Relaxed structures: Ga4Al3N5P2

In Ga4Al3N5P2, one Ga atom in 8 (site 3 of 4) was replaced by Si, Ge or Hg. All runs used one cell of 28 atoms, in which the atoms and the lattice relaxed.

Ga4Al3N5P2 (Cm), relaxed in PBEsol (our DFT code):
{"group": "Cm", "cell": {"a": 24.588, "b": 3.331, "c": 4.594, "beta": 100.54}, "sites": [["Al", "2a", 0.0878, 0.5, 0.5147], ["Al", "2a", 0.1595, 0, 0.186], ["Al", "2a", 0.4843, 0.5, 0.9089], ["Ga", "2a", 0.22, 0.5, 0.7416], ["Ga", "2a", 0.2854, 0, 0.305], ["Ga", "2a", 0.3506, 0.5, 0.8693], ["Ga", "2a", 0.4134, 0, 0.4305], ["N", "2a", 0.1582, 0.5, 0.3999], ["N", "2a", 0.2198, 0, 0.9828], ["N", "2a", 0.2853, 0.5, 0.5481], ["N", "2a", 0.3497, 0, 0.1076], ["N", "2a", 0.4137, 0.5, 0.6662], ["P", "2a", 0.0772, 0, 0.838], ["P", "2a", 0.4955, 0, 0.2514]]}

Ga4Al3N5P2 (Cm), relaxed in r2SCAN+D3(BJ) (our DFT code):
{"group": "Cm", "cell": {"a": 24.423, "b": 3.324, "c": 4.601, "beta": 100.63}, "sites": [["Al", "2a", 0.0875, 0.5, 0.5167], ["Al", "2a", 0.1593, 0, 0.1857], ["Al", "2a", 0.4846, 0.5, 0.9117], ["Ga", "2a", 0.2198, 0.5, 0.7413], ["Ga", "2a", 0.2854, 0, 0.3049], ["Ga", "2a", 0.3508, 0.5, 0.8695], ["Ga", "2a", 0.4136, 0, 0.4311], ["N", "2a", 0.1576, 0.5, 0.399], ["N", "2a", 0.2196, 0, 0.983], ["N", "2a", 0.2853, 0.5, 0.5482], ["N", "2a", 0.3498, 0, 0.1078], ["N", "2a", 0.4142, 0.5, 0.6668], ["P", "2a", 0.0773, 0, 0.8355], ["P", "2a", 0.4953, 0, 0.249]]}

Ga4Al3N5P2 (started in Cm), relaxed in HSE06 (VASP):
28
Lattice="-0.9018 -3.3435 4.5133 0.9016 -3.3435 -4.5133 12.2288 -1.6715 0.1476" pbc="T T T"
Al 4.62 -3.343 -3.633
Ga 7.605 -3.344 -3.052
N 4.396 -5.015 -2.669
Ga 10.638 -3.343 -2.442
Al 2.573 -5.015 -2.149
N 7.383 -5.015 -1.952
N 10.432 -5.015 -1.382
Ga 5.601 -5.015 -1.103
Ga 5.601 -1.672 -1.103
P 2.042 -3.343 -0.731
Ga 8.701 -5.015 -0.482
Ga 8.701 -1.672 -0.482
Al 11.933 -5.015 -0.249
N 5.383 -6.687 -0.01
N 5.383 -3.343 -0.01
N 8.459 -6.687 0.594
N 8.459 -3.344 0.594
Al 3.718 -3.343 0.881
P 11.895 -6.686 1.258
P 11.895 -3.343 1.258
Ga 6.703 -3.344 1.462
N 3.494 -5.015 1.845
Ga 9.736 -3.343 2.071
Al 1.671 -5.015 2.364
N 6.482 -5.015 2.562
N 9.53 -5.015 3.132
P 1.14 -3.343 3.782
Al 11.031 -5.015 4.265

Si substituting for Ga (site 3 of 4) in Ga4Al3N5P2 (Cm), 1 in 8, relaxed in r2SCAN (our DFT code):
28
Lattice="-0.8729 -3.321 4.3886 0.8721 -3.321 -4.3888 12.431 -1.6589 0.2635" pbc="T T T"
Al 4.672 -3.323 -3.481
Ga 7.712 -3.357 -2.91
N 4.47 -4.983 -2.523
Ga 10.769 -3.352 -2.323
Al 2.603 -4.988 -2.083
N 7.486 -4.981 -1.813
N 10.562 -4.98 -1.241
Ga 5.681 -4.982 -1.006
Ga 5.704 -1.659 -0.995
P 2.094 -3.32 -0.637
Ga 8.841 -4.981 -0.426
Si 8.82 -1.659 -0.443
Al 12.142 -4.981 -0.164
N 5.506 -6.638 0.075
N 5.509 -3.324 0.073
N 8.592 -6.791 0.552
N 8.593 -3.17 0.552
Al 3.807 -3.318 0.908
P 12.055 -6.631 1.39
P 12.05 -3.329 1.385
Ga 6.841 -3.284 1.479
N 3.631 -4.979 1.873
Ga 9.894 -3.288 2.067
Al 1.748 -4.973 2.308
N 6.736 -4.98 2.629
N 9.526 -4.98 3.167
P 1.195 -3.321 3.771
Al 11.21 -4.978 4.223

Si substituting for Ga (site 3 of 4) in Ga4Al3N5P2 (Cm), 1 in 8, relaxed in PBEsol (our DFT code):
28
Lattice="-0.864 -3.2656 4.3532 0.8644 -3.2656 -4.3531 12.5895 -1.6333 0.3163" pbc="T T T"
Al 4.742 -3.268 -3.441
Ga 7.796 -3.296 -2.853
N 4.533 -4.9 -2.469
Ga 10.874 -3.291 -2.278
Al 2.644 -4.909 -2.111
N 7.573 -4.899 -1.76
N 10.67 -4.899 -1.18
Ga 5.763 -4.899 -0.978
Ga 5.788 -1.632 -0.966
P 2.105 -3.266 -0.572
Ga 8.941 -4.899 -0.389
Si 8.919 -1.633 -0.403
Al 12.298 -4.901 -0.166
N 5.594 -6.528 0.107
N 5.596 -3.269 0.104
N 8.687 -6.667 0.588
N 8.687 -3.131 0.587
Al 3.883 -3.263 0.913
P 12.205 -6.518 1.488
P 12.2 -3.279 1.478
Ga 6.933 -3.236 1.5
N 3.703 -4.897 1.892
Ga 10.008 -3.241 2.076
Al 1.799 -4.888 2.246
N 6.833 -4.899 2.64
N 9.643 -4.899 3.19
P 1.213 -3.265 3.807
Al 11.375 -4.896 4.189

Si substituting for Ga (site 3 of 4) in Ga4Al3N5P2 (Cm), 1 in 8, relaxed in r2SCAN+D3(BJ) (our DFT code):
28
Lattice="-0.867 -3.3088 4.3608 0.8663 -3.3089 -4.361 12.4073 -1.6529 0.2737" pbc="T T T"
Al 4.66 -3.311 -3.456
Ga 7.694 -3.344 -2.881
N 4.46 -4.965 -2.504
Ga 10.745 -3.339 -2.298
Al 2.595 -4.971 -2.079
N 7.469 -4.963 -1.792
N 10.538 -4.962 -1.221
Ga 5.668 -4.964 -0.994
Ga 5.693 -1.653 -0.983
P 2.09 -3.31 -0.628
Ga 8.822 -4.962 -0.411
Si 8.802 -1.653 -0.43
Al 12.123 -4.964 -0.16
N 5.497 -6.614 0.081
N 5.5 -3.312 0.078
N 8.575 -6.765 0.558
N 8.576 -3.16 0.558
Al 3.801 -3.306 0.906
P 12.033 -6.606 1.397
P 12.027 -3.317 1.39
Ga 6.828 -3.273 1.479
N 3.627 -4.96 1.866
Ga 9.876 -3.277 2.064
Al 1.747 -4.954 2.289
N 6.725 -4.962 2.619
N 9.51 -4.962 3.156
P 1.195 -3.307 3.753
Al 11.196 -4.96 4.199

Si substituting for Ga (site 3 of 4) in Ga4Al3N5P2 (Cm), 1 in 8, relaxed in HSE06 (VASP):
28
Lattice="-0.8689 -3.3099 4.371 0.8678 -3.3099 -4.3713 12.4467 -1.6527 0.2773" pbc="T T T"
Al 4.672 -3.313 -3.465
Ga 7.716 -3.346 -2.886
N 4.474 -4.967 -2.505
Ga 10.779 -3.34 -2.3
Al 2.606 -4.972 -2.078
N 7.492 -4.964 -1.792
N 10.572 -4.963 -1.222
Ga 5.682 -4.965 -0.995
Ga 5.707 -1.654 -0.984
P 2.095 -3.305 -0.631
Ga 8.852 -4.963 -0.417
Si 8.829 -1.653 -0.429
Al 12.161 -4.963 -0.16
N 5.514 -6.616 0.085
N 5.518 -3.312 0.083
N 8.602 -6.766 0.562
N 8.603 -3.161 0.562
Al 3.812 -3.306 0.908
P 12.075 -6.606 1.401
P 12.07 -3.319 1.398
Ga 6.849 -3.271 1.484
N 3.64 -4.962 1.87
Ga 9.908 -3.277 2.073
Al 1.757 -4.955 2.289
N 6.749 -4.963 2.63
N 9.537 -4.963 3.165
P 1.197 -3.313 3.761
Al 11.23 -4.962 4.213

Ge substituting for Ga (site 3 of 4) in Ga4Al3N5P2 (Cm), 1 in 8, relaxed in r2SCAN (our DFT code):
28
Lattice="-0.8946 -3.3516 4.4918 0.8948 -3.3524 -4.4924 12.3215 -1.6764 0.1843" pbc="T T T"
Al 4.64 -3.354 -3.592
Ga 7.641 -3.379 -3.03
N 4.432 -5.03 -2.629
Ga 10.723 -3.378 -2.42
Al 2.592 -5.03 -2.131
N 7.432 -5.028 -1.92
N 10.5 -5.028 -1.345
Ga 5.635 -5.029 -1.076
Ga 5.626 -1.676 -1.064
P 2.07 -3.353 -0.701
Ga 8.768 -5.028 -0.488
Ge 8.757 -1.676 -0.476
Al 12.033 -5.028 -0.224
N 5.429 -6.702 0.018
N 5.431 -3.355 0.017
N 8.523 -6.753 0.575
N 8.524 -3.303 0.575
Al 3.748 -3.351 0.9
P 11.975 -6.696 1.302
P 11.973 -3.36 1.301
Ga 6.747 -3.325 1.463
N 3.551 -5.028 1.866
Ga 9.828 -3.326 2.073
Al 1.703 -5.027 2.361
N 6.584 -5.028 2.601
N 9.542 -5.028 3.154
P 1.166 -3.353 3.795
Al 11.124 -5.027 4.28

Ge substituting for Ga (site 3 of 4) in Ga4Al3N5P2 (Cm), 1 in 8, relaxed in PBEsol (our DFT code):
28
Lattice="-0.8706 -3.3126 4.3869 0.871 -3.3126 -4.3868 12.5563 -1.6569 0.2924" pbc="T T T"
Al 4.722 -3.314 -3.478
Ga 7.754 -3.34 -2.89
N 4.525 -4.97 -2.512
Ga 10.886 -3.339 -2.297
Al 2.642 -4.97 -2.107
N 7.554 -4.969 -1.798
N 10.653 -4.969 -1.215
Ga 5.74 -4.97 -0.998
Ga 5.733 -1.656 -0.988
P 2.104 -3.313 -0.61
Ga 8.918 -4.969 -0.406
Ge 8.906 -1.657 -0.397
Al 12.264 -4.97 -0.164
N 5.563 -6.623 0.079
N 5.562 -3.315 0.078
N 8.659 -6.677 0.639
N 8.659 -3.262 0.639
Al 3.851 -3.311 0.909
P 12.189 -6.618 1.434
P 12.187 -3.321 1.431
Ga 6.882 -3.286 1.496
N 3.669 -4.968 1.878
Ga 10.014 -3.287 2.091
Al 1.777 -4.968 2.281
N 6.733 -4.969 2.603
N 9.714 -4.969 3.166
P 1.231 -3.312 3.784
Al 11.383 -4.969 4.226

Ge substituting for Ga (site 3 of 4) in Ga4Al3N5P2 (Cm), 1 in 8, relaxed in r2SCAN+D3(BJ) (our DFT code):
28
Lattice="-0.8851 -3.3306 4.451 0.8859 -3.3315 -4.4515 12.3216 -1.6669 0.2079" pbc="T T T"
Al 4.635 -3.334 -3.552
Ga 7.632 -3.359 -2.983
N 4.435 -4.999 -2.594
Ga 10.719 -3.358 -2.382
Al 2.59 -4.999 -2.118
N 7.429 -4.998 -1.882
N 10.489 -4.997 -1.311
Ga 5.63 -4.998 -1.053
Ga 5.623 -1.666 -1.042
P 2.071 -3.332 -0.681
Ga 8.766 -4.997 -0.465
Ge 8.755 -1.666 -0.455
Al 12.038 -4.997 -0.21
N 5.437 -6.66 0.033
N 5.438 -3.334 0.032
N 8.517 -6.715 0.587
N 8.517 -3.279 0.587
Al 3.751 -3.33 0.899
P 11.973 -6.655 1.322
P 11.97 -3.339 1.321
Ga 6.747 -3.304 1.468
N 3.565 -4.997 1.86
Ga 9.833 -3.305 2.07
Al 1.711 -4.997 2.331
N 6.592 -4.997 2.592
N 9.538 -4.997 3.143
P 1.177 -3.333 3.775
Al 11.138 -4.996 4.25

Ge substituting for Ga (site 3 of 4) in Ga4Al3N5P2 (Cm), 1 in 8, relaxed in HSE06 (VASP):
28
Lattice="-0.8883 -3.3348 4.4667 0.8889 -3.3357 -4.4673 12.3544 -1.6686 0.2066" pbc="T T T"
Al 4.646 -3.339 -3.566
Ga 7.652 -3.364 -2.995
N 4.446 -5.005 -2.603
Ga 10.747 -3.362 -2.389
Al 2.6 -5.005 -2.127
N 7.448 -5.004 -1.888
N 10.519 -5.003 -1.316
Ga 5.643 -5.004 -1.058
Ga 5.635 -1.668 -1.047
P 2.075 -3.336 -0.687
Ga 8.791 -5.003 -0.471
Ge 8.778 -1.668 -0.459
Al 12.07 -5.003 -0.213
N 5.449 -6.669 0.033
N 5.45 -3.339 0.033
N 8.542 -6.729 0.587
N 8.542 -3.277 0.587
Al 3.76 -3.335 0.901
P 12.009 -6.663 1.323
P 12.007 -3.343 1.322
Ga 6.764 -3.307 1.471
N 3.573 -5.003 1.867
Ga 9.858 -3.308 2.078
Al 1.718 -5.002 2.339
N 6.612 -5.003 2.605
N 9.559 -5.002 3.156
P 1.178 -3.336 3.784
Al 11.164 -5.002 4.263

Hg substituting for Ga (site 3 of 4) in Ga4Al3N5P2 (Cm), 1 in 8, spin-polarized, relaxed in r2SCAN (our DFT code):
28
Lattice="-0.9396 -3.29 4.6896 0.9401 -3.2902 -4.6897 12.3495 -1.646 0.0741" pbc="T T T"
Al 4.754 -3.284 -3.798
Ga 7.676 -3.274 -3.214
N 4.462 -4.931 -2.808
Ga 10.726 -3.279 -2.584
Al 2.657 -4.923 -2.284
N 7.461 -4.935 -2.056
N 10.541 -4.935 -1.472
Ga 5.694 -4.936 -1.18
Ga 5.631 -1.645 -1.203
P 2.044 -3.287 -0.758
Hg 8.795 -1.646 -0.563
Ga 8.757 -4.936 -0.515
Al 12.025 -4.933 -0.348
N 5.424 -6.593 -0.075
N 5.399 -3.279 -0.076
N 8.496 -6.412 0.724
N 8.492 -3.46 0.727
Al 3.781 -3.296 0.886
P 12.006 -6.607 1.244
P 12.033 -3.265 1.258
Ga 6.727 -3.308 1.476
N 3.449 -4.94 1.853
Ga 9.791 -3.303 2.106
Al 1.668 -4.946 2.385
N 6.297 -4.937 2.454
N 9.901 -4.937 3.115
P 1.201 -3.293 3.917
Al 11.241 -4.938 4.319

Hg substituting for Ga (site 3 of 4) in Ga4Al3N5P2 (Cm), 1 in 8, spin-polarized, relaxed in PBEsol (our DFT code):
28
Lattice="-0.9355 -3.2818 4.6637 0.9362 -3.282 -4.6638 12.3848 -1.6421 0.0914" pbc="T T T"
Al 4.771 -3.276 -3.766
Ga 7.694 -3.27 -3.187
N 4.485 -4.918 -2.779
Ga 10.742 -3.275 -2.56
Al 2.669 -4.909 -2.279
N 7.479 -4.923 -2.039
N 10.555 -4.923 -1.452
Ga 5.713 -4.924 -1.163
Ga 5.65 -1.641 -1.186
P 2.04 -3.278 -0.733
Hg 8.82 -1.643 -0.556
Ga 8.777 -4.924 -0.507
Al 12.055 -4.92 -0.338
N 5.447 -6.576 -0.069
N 5.421 -3.271 -0.069
N 8.518 -6.405 0.721
N 8.514 -3.444 0.724
Al 3.8 -3.287 0.891
P 12.039 -6.593 1.271
P 12.066 -3.255 1.286
Ga 6.748 -3.297 1.477
N 3.476 -4.927 1.857
Ga 9.811 -3.291 2.105
Al 1.682 -4.935 2.365
N 6.328 -4.926 2.455
N 9.914 -4.925 3.111
P 1.207 -3.285 3.913
Al 11.277 -4.927 4.301

Hg substituting for Ga (site 3 of 4) in Ga4Al3N5P2 (Cm), 1 in 8, spin-polarized, relaxed in r2SCAN+D3(BJ) (our DFT code):
28
Lattice="-0.9364 -3.2767 4.6708 0.9369 -3.2769 -4.6709 12.3135 -1.6394 0.0751" pbc="T T T"
Al 4.741 -3.27 -3.78
Ga 7.653 -3.263 -3.201
N 4.451 -4.911 -2.794
Ga 10.695 -3.268 -2.574
Al 2.65 -4.902 -2.276
N 7.439 -4.915 -2.049
N 10.509 -4.915 -1.465
Ga 5.678 -4.916 -1.173
Ga 5.612 -1.639 -1.197
P 2.036 -3.273 -0.75
Hg 8.771 -1.64 -0.565
Ga 8.731 -4.916 -0.515
Al 11.991 -4.913 -0.346
N 5.408 -6.566 -0.075
N 5.383 -3.266 -0.076
N 8.471 -6.387 0.72
N 8.467 -3.445 0.723
Al 3.77 -3.283 0.884
P 11.971 -6.581 1.244
P 11.998 -3.251 1.258
Ga 6.706 -3.293 1.47
N 3.439 -4.92 1.847
Ga 9.763 -3.288 2.097
Al 1.662 -4.926 2.375
N 6.278 -4.918 2.443
N 9.873 -4.917 3.103
P 1.199 -3.28 3.906
Al 11.211 -4.919 4.302

Hg substituting for Ga (site 3 of 4) in Ga4Al3N5P2 (Cm), 1 in 8, spin-polarized, relaxed in HSE06 (VASP):
28
Lattice="-0.9381 -3.2814 4.682 0.9385 -3.2816 -4.6821 12.352 -1.6414 0.0786" pbc="T T T"
Al 4.754 -3.275 -3.791
Ga 7.676 -3.265 -3.204
N 4.464 -4.917 -2.801
Ga 10.724 -3.271 -2.575
Al 2.66 -4.909 -2.288
N 7.459 -4.922 -2.048
N 10.542 -4.922 -1.464
Ga 5.693 -4.923 -1.175
Ga 5.63 -1.641 -1.199
P 2.041 -3.278 -0.755
Hg 8.798 -1.642 -0.559
Ga 8.756 -4.923 -0.507
Al 12.028 -4.92 -0.346
N 5.423 -6.575 -0.073
N 5.398 -3.27 -0.073
N 8.498 -6.4 0.726
N 8.494 -3.446 0.729
Al 3.781 -3.287 0.884
P 12.014 -6.592 1.248
P 12.041 -3.254 1.262
Ga 6.728 -3.3 1.478
N 3.452 -4.927 1.851
Ga 9.79 -3.294 2.108
Al 1.672 -4.933 2.374
N 6.301 -4.925 2.459
N 9.9 -4.924 3.116
P 1.203 -3.285 3.911
Al 11.247 -4.925 4.309
